Bi5FeTi3O15 (Cm)

The starting structure is Materials Project mp-1217245.

Method
VASP relaxed the atoms and the lattice in PBE+U, with PBE PAW potentials (O, Ti_pv, Fe_pv, Bi), a 520 eV cutoff, Gaussian smearing of 0.05 eV, U = 5.3 eV on Fe d and 6×6×1 k-points along the computed cell's own vectors. r2SCAN was run once at that geometry, with no U, from the same starting spins. The spins are collinear and spin–orbit coupling is left out, so no moment has an orbital part. An atom's moment is the part within a sphere round it, so the atoms' moments needn't add up to the cell's. In a test, such moments on V to Ni lay typically 0.2 to 0.4 μB from measured ordered moments.

Computing times, on virtual CPUs of a shared Intel Xeon server
Method | k-points | Work | Runs | Total CPU time
PBE+U (VASP) | 6×6×1 | 1 cell of 24 atoms, relaxed | 2 | 40 min
r2SCAN (VASP) | 6×6×1 | 1 cell of 24 atoms, fixed geometry | 1 | 1.7 h
A total includes any relaxation, mostly from another method's geometry, and further runs for band edges, spin states, other properties or references, whose cells and meshes can differ.

A machine-learned potential finds that the relaxed structure, once disturbed, distorts and gains about 10 meV per atom or more. The PBE+U formation energy is against the pure elements, each relaxed by the same method but with no U on Fe. It includes the fitted corrections of Wang et al. (2021) that the Materials Project uses: −0.687 eV for each O and −2.256 eV for each Fe. In a test on known compounds, such values lay typically 0.05 eV per atom from measured enthalpies, and over 0.18 in one case of ten. It doesn't show whether the crystal is stable against other compounds.

Results
Property | Method and value
Net spin moment of the 24-atom cell | PBE+U gives 5.00 μB, r2SCAN gives 5.00 μB
Formation energy | PBE+U gives −2.341 eV/atom
Volume | PBE+U gives 13.64 Å³ per atom

In PBE+U the state given has parallel spins, and a gap at the computed k-points. Its spins started with sizes of 0.6 μB on Ti and 5 μB on Fe. The crystal was relaxed from a start with parallel spins. No other order was tried, so the true one is left open. The relaxation kept the symmetry of the atoms and their starting spins. Any distortions of under 0.02 Å were then averaged out.

Structure
The crystal is monoclinic (Cm). Its 24-atom cell in fractional coordinates:
a, b, c = 3.979, 3.979, 20.849 Å; α, β, γ = 95.16°, 95.16°, 88.33°
O 0.553 0.0235 0.9125
O 0.1304 0.6501 0.1011
O 0.0235 0.553 0.9125
O 0.6501 0.1304 0.1011
O 0.4343 0.9169 0.7163
O 0.205 0.7212 0.2827
O 0.9169 0.4343 0.7163
O 0.7212 0.205 0.2827
O 0.6 0.6 0.0058
O 0.2154 0.7173 0.497
O 0.7173 0.2154 0.497
O 0.7471 0.7471 0.3851
O 0.3618 0.3618 0.6132
O 0.6885 0.6885 0.1935
O 0.4885 0.4885 0.8084
Ti 0.5878 0.5878 0.0996
Ti 0.3816 0.3816 0.6984
Ti 0.6785 0.6785 0.2979
Fe 0.5019 0.5019 0.9033
Bi 0.9785 0.9785 0.9908
Bi 0.0769 0.0769 0.2015
Bi 0.8621 0.8621 0.7939
Bi 0.1316 0.1316 0.4335
Bi 0.7007 0.7007 0.5561

Spin moments in μB, in the same order of atoms:
PBE+U: 0.17 0.00 0.17 0.00 0.00 0.00 0.00 0.00 0.06 0.00 0.00 0.00 0.00 0.00 0.10 0.02 0.01 0.00 4.33 0.01 0.00 0.00 0.00 0.00
r2SCAN: 0.22 0.00 0.22 0.00 0.00 0.00 0.00 0.00 0.07 0.00 0.00 0.00 0.00 0.00 0.13 0.02 0.01 0.00 4.16 0.01 0.00 0.00 0.00 0.00